Ti2Rh2Co2ZnAl (P-4m2)

This crystal was derived from Ti2Ir2Co2ZnAl (P-4m2) by replacing Ir by Rh.

The geometry is from r2SCAN (our DFT code, 500 eV cutoff) under symmetry constraints. Values from PBEsol (our DFT code) and the machine-learned potential SevenNet-0 follow a separate relaxation.

Computing times, on virtual CPUs of a shared AMD EPYC server
Method | k-points | One run
r2SCAN (our DFT code) | 9×9×6 | 84 s on 1 CPU
PBEsol (our DFT code) | 9×9×6 | 54 s on 1 CPU
MS0 (VASP) | 9×9×6 | not given
r2SCAN+rVV10 (our DFT code) | 9×9×6 | 51 s on 1 CPU
SevenNet-0 | n/a | under 1 s on 1 CPU
One run is the wall time to compute the 8-atom cell from scratch, at fixed geometry with those k-points, plus any analysis of its bands, orbitals and charges, which differs between methods.

The properties listed below are for a state with no moment on Co. The density of states is a broadened average over interpolated bands, and can be 20% or more from the value at the Fermi level itself.

The crystal is tetragonal (P-4m2). Its primitive cell in fractional coordinates:
a, b, c = 4.186, 4.186, 5.929 Å; α, β, γ = 90°, 90°, 90°
Al 0 0 0.5
Ti 0 0 0
Ti 0.5 0.5 0.5
Co 0 0.5 0.2521
Co 0.5 0 0.7479
Zn 0.5 0.5 0
Rh 0 0.5 0.7462
Rh 0.5 0 0.2538

Property | r2SCAN | PBEsol | SevenNet-0
Formation energy (eV/atom) | −0.668 | −0.679 | −0.705
Volume per atom (Å³) | 12.99 | 12.82 | 13.51
Bulk modulus (GPa) | 206 | 207 | 180
Density of states at E_F (states/eV per atom) | 0.58 | 0.60 | n/a
Shear modulus (GPa) | 70 | 65 | 30
Debye temperature from elasticity (K) | 416 | 400 | 277
Highest phonon at Γ (cm⁻¹) | n/a | 361 | 291

It has no band gap in r2SCAN, and the states at the Fermi level are mainly Co d, Ti d and Rh d. The hybrid HSE06 in our DFT code has no result, as its electronic state failed the program's own checks.

At 0 K, PBEsol finds no imaginary vibration at the zone centre.